Relaxed structures: SnGa4S7

Biaxial strain was applied to SnGa4S7 in the (001) plane. Positive strain is tensile. The atoms and the rest of the lattice relaxed, so that the only stress is the imposed one.

SnGa4S7 (Pc), relaxed in r2SCAN (VASP):
{"group": "Pc", "cell": {"a": 7.305, "b": 6.412, "c": 12.502, "beta": 106.36}, "sites": [["Ga", "2a", 0.4934, 0.0738, 0.9973], ["Ga", "2a", 0.6277, 0.2463, 0.757], ["Ga", "2a", 0.7484, 0.4244, 0.4912], ["Ga", "2a", 0.998, 0.0611, 0.9994], ["S", "2a", 0.0354, 0.2701, 0.5634], ["S", "2a", 0.2654, 0.2599, 0.0432], ["S", "2a", 0.3947, 0.0605, 0.8059], ["S", "2a", 0.5202, 0.2623, 0.5625], ["S", "2a", 0.6342, 0.4197, 0.3067], ["S", "2a", 0.7817, 0.2441, 0.0703], ["S", "2a", 0.9067, 0.0639, 0.8077], ["Sn", "2a", 0.1491, 0.3685, 0.8007]]}

SnGa4S7 (Pc), relaxed in PBEsol (GPAW):
{"group": "Pc", "cell": {"a": 7.268, "b": 6.385, "c": 12.469, "beta": 106.8}, "sites": [["Ga", "2a", 0.0004, 0.062, 0.9993], ["Ga", "2a", 0.4947, 0.0731, 0.9969], ["Ga", "2a", 0.6263, 0.2474, 0.7568], ["Ga", "2a", 0.7488, 0.4239, 0.4919], ["S", "2a", 0.0431, 0.2733, 0.5652], ["S", "2a", 0.2682, 0.27, 0.0429], ["S", "2a", 0.3899, 0.0558, 0.8034], ["S", "2a", 0.5129, 0.2673, 0.5609], ["S", "2a", 0.6216, 0.4136, 0.3049], ["S", "2a", 0.7865, 0.2434, 0.0747], ["S", "2a", 0.909, 0.0628, 0.8055], ["Sn", "2a", 0.1536, 0.3721, 0.8026]]}

SnGa4S7 (Pc), -2% biaxial strain in the (001) plane, relaxed in r2SCAN (VASP):
{"group": "Pc", "cell": {"a": 7.157, "b": 6.281, "c": 12.575, "beta": 105.88}, "sites": [["Ga", "2a", 0.4909, 0.0706, 0.995], ["Ga", "2a", 0.6271, 0.2422, 0.7563], ["Ga", "2a", 0.7492, 0.4261, 0.4909], ["Ga", "2a", 0.9994, 0.0595, 0.9985], ["S", "2a", 0.0401, 0.2738, 0.565], ["S", "2a", 0.2652, 0.268, 0.0413], ["S", "2a", 0.3901, 0.0546, 0.8054], ["S", "2a", 0.5174, 0.2666, 0.5638], ["S", "2a", 0.6349, 0.4181, 0.3079], ["S", "2a", 0.7813, 0.2406, 0.0707], ["S", "2a", 0.9101, 0.0581, 0.8083], ["Sn", "2a", 0.1492, 0.3767, 0.8021]]}

SnGa4S7 (Pc), -2% biaxial strain in the (001) plane, relaxed in PBEsol (GPAW):
{"group": "Pc", "cell": {"a": 7.122, "b": 6.257, "c": 12.539, "beta": 106.24}, "sites": [["Ga", "2a", 0.0013, 0.0609, 0.998], ["Ga", "2a", 0.4917, 0.0714, 0.9947], ["Ga", "2a", 0.6267, 0.243, 0.7563], ["Ga", "2a", 0.7492, 0.4248, 0.4918], ["S", "2a", 0.0476, 0.2762, 0.567], ["S", "2a", 0.2671, 0.2797, 0.0408], ["S", "2a", 0.3853, 0.0506, 0.8032], ["S", "2a", 0.5097, 0.2707, 0.5625], ["S", "2a", 0.6239, 0.4118, 0.3063], ["S", "2a", 0.7858, 0.2405, 0.0754], ["S", "2a", 0.9133, 0.0561, 0.8059], ["Sn", "2a", 0.1534, 0.3808, 0.8034]]}

SnGa4S7 (Pc), -1% biaxial strain in the (001) plane, relaxed in r2SCAN (VASP):
{"group": "Pc", "cell": {"a": 7.23, "b": 6.345, "c": 12.541, "beta": 106.14}, "sites": [["Ga", "2a", 0.4919, 0.071, 0.9958], ["Ga", "2a", 0.6273, 0.2456, 0.7566], ["Ga", "2a", 0.749, 0.4257, 0.491], ["Ga", "2a", 0.9987, 0.0596, 0.999], ["S", "2a", 0.038, 0.2727, 0.5643], ["S", "2a", 0.2655, 0.2631, 0.0423], ["S", "2a", 0.3923, 0.0581, 0.8054], ["S", "2a", 0.5187, 0.2655, 0.5631], ["S", "2a", 0.6348, 0.4178, 0.3073], ["S", "2a", 0.7812, 0.2417, 0.0703], ["S", "2a", 0.9082, 0.0616, 0.808], ["Sn", "2a", 0.1493, 0.373, 0.8021]]}

SnGa4S7 (Pc), -1% biaxial strain in the (001) plane, relaxed in PBEsol (GPAW):
{"group": "Pc", "cell": {"a": 7.194, "b": 6.321, "c": 12.503, "beta": 106.54}, "sites": [["Ga", "2a", 0.0009, 0.0616, 0.9987], ["Ga", "2a", 0.4932, 0.0725, 0.9959], ["Ga", "2a", 0.6264, 0.2454, 0.7566], ["Ga", "2a", 0.749, 0.4241, 0.4918], ["S", "2a", 0.0456, 0.2748, 0.5661], ["S", "2a", 0.2678, 0.2751, 0.042], ["S", "2a", 0.3875, 0.0535, 0.8033], ["S", "2a", 0.5112, 0.269, 0.5616], ["S", "2a", 0.6228, 0.4124, 0.3055], ["S", "2a", 0.7863, 0.2422, 0.0751], ["S", "2a", 0.911, 0.0596, 0.8057], ["Sn", "2a", 0.1533, 0.3767, 0.803]]}

SnGa4S7 (Pc), +1% biaxial strain in the (001) plane, relaxed in r2SCAN (VASP):
{"group": "Pc", "cell": {"a": 7.377, "b": 6.473, "c": 12.476, "beta": 106.68}, "sites": [["Ga", "2a", 0.4953, 0.0755, 0.9985], ["Ga", "2a", 0.6271, 0.2493, 0.7568], ["Ga", "2a", 0.7484, 0.4232, 0.4911], ["Ga", "2a", 0.9974, 0.0626, 0.9999], ["S", "2a", 0.0332, 0.2675, 0.5629], ["S", "2a", 0.266, 0.2563, 0.0439], ["S", "2a", 0.3968, 0.0642, 0.8062], ["S", "2a", 0.5216, 0.2602, 0.5615], ["S", "2a", 0.6333, 0.4197, 0.3059], ["S", "2a", 0.7826, 0.2464, 0.0703], ["S", "2a", 0.9044, 0.0677, 0.8076], ["Sn", "2a", 0.1489, 0.3655, 0.8006]]}

SnGa4S7 (Pc), +1% biaxial strain in the (001) plane, relaxed in PBEsol (GPAW):
{"group": "Pc", "cell": {"a": 7.34, "b": 6.448, "c": 12.437, "beta": 107.04}, "sites": [["Ga", "2a", 0.4961, 0.0736, 0.9978], ["Ga", "2a", 0.6262, 0.2493, 0.757], ["Ga", "2a", 0.7487, 0.4237, 0.492], ["Ga", "2a", 0.9996, 0.0622, 0.9999], ["S", "2a", 0.0406, 0.2718, 0.5646], ["S", "2a", 0.2685, 0.2648, 0.0438], ["S", "2a", 0.3921, 0.0584, 0.8034], ["S", "2a", 0.5147, 0.2657, 0.5602], ["S", "2a", 0.6215, 0.4147, 0.3043], ["S", "2a", 0.7865, 0.2446, 0.0744], ["S", "2a", 0.9069, 0.0657, 0.8053], ["Sn", "2a", 0.1535, 0.3679, 0.8025]]}

SnGa4S7 (Pc), +2% biaxial strain in the (001) plane, relaxed in r2SCAN (VASP):
{"group": "Pc", "cell": {"a": 7.45, "b": 6.538, "c": 12.45, "beta": 106.9}, "sites": [["Ga", "2a", 0.4964, 0.0731, 0.9988], ["Ga", "2a", 0.6271, 0.2506, 0.757], ["Ga", "2a", 0.7487, 0.4252, 0.4915], ["Ga", "2a", 0.9964, 0.0605, 0], ["S", "2a", 0.0308, 0.2678, 0.5625], ["S", "2a", 0.2661, 0.2491, 0.044], ["S", "2a", 0.3984, 0.0662, 0.8058], ["S", "2a", 0.5233, 0.2607, 0.561], ["S", "2a", 0.6335, 0.4214, 0.3057], ["S", "2a", 0.7824, 0.245, 0.0699], ["S", "2a", 0.9024, 0.0697, 0.8072], ["Sn", "2a", 0.1493, 0.3613, 0.8016]]}

SnGa4S7 (Pc), +2% biaxial strain in the (001) plane, relaxed in PBEsol (GPAW):
{"group": "Pc", "cell": {"a": 7.413, "b": 6.512, "c": 12.406, "beta": 107.26}, "sites": [["Ga", "2a", 0.4973, 0.0737, 0.9985], ["Ga", "2a", 0.6263, 0.2508, 0.7572], ["Ga", "2a", 0.7487, 0.4239, 0.4921], ["Ga", "2a", 0.9986, 0.0619, 0.0005], ["S", "2a", 0.0379, 0.2704, 0.5643], ["S", "2a", 0.2686, 0.2589, 0.0445], ["S", "2a", 0.3941, 0.0612, 0.8033], ["S", "2a", 0.5165, 0.2643, 0.5594], ["S", "2a", 0.6231, 0.416, 0.3037], ["S", "2a", 0.7863, 0.2453, 0.074], ["S", "2a", 0.9048, 0.0679, 0.8052], ["Sn", "2a", 0.1527, 0.3635, 0.8025]]}

SnGa4S7 (Pc), +2% biaxial strain in the (001) plane, other dimensions held, relaxed in r2SCAN (VASP):
{"group": "Pc", "cell": {"a": 7.45, "b": 6.538, "c": 12.52, "beta": 106.66}, "sites": [["Ga", "2a", 0.4958, 0.0724, 0.9982], ["Ga", "2a", 0.6281, 0.2495, 0.7575], ["Ga", "2a", 0.7484, 0.4255, 0.4916], ["Ga", "2a", 0.9959, 0.0602, 0.9996], ["S", "2a", 0.0301, 0.2676, 0.5623], ["S", "2a", 0.2651, 0.2492, 0.0425], ["S", "2a", 0.3995, 0.0642, 0.8062], ["S", "2a", 0.5245, 0.2604, 0.5623], ["S", "2a", 0.6337, 0.4227, 0.3068], ["S", "2a", 0.7813, 0.2444, 0.0691], ["S", "2a", 0.9028, 0.0682, 0.8078], ["Sn", "2a", 0.1495, 0.359, 0.8012]]}

SnGa4S7 (Pc), +2% biaxial strain in the (001) plane, other dimensions held, relaxed in PBEsol (GPAW):
{"group": "Pc", "cell": {"a": 7.413, "b": 6.512, "c": 12.489, "beta": 107.13}, "sites": [["Ga", "2a", 0.497, 0.0724, 0.9979], ["Ga", "2a", 0.6267, 0.2497, 0.7574], ["Ga", "2a", 0.7485, 0.4246, 0.4923], ["Ga", "2a", 0.998, 0.061, 0.9997], ["S", "2a", 0.0372, 0.2703, 0.5646], ["S", "2a", 0.2677, 0.2583, 0.0428], ["S", "2a", 0.3952, 0.0592, 0.8039], ["S", "2a", 0.5177, 0.2645, 0.5607], ["S", "2a", 0.6239, 0.4174, 0.305], ["S", "2a", 0.7856, 0.2442, 0.073], ["S", "2a", 0.9047, 0.0658, 0.8057], ["Sn", "2a", 0.1526, 0.3607, 0.8024]]}
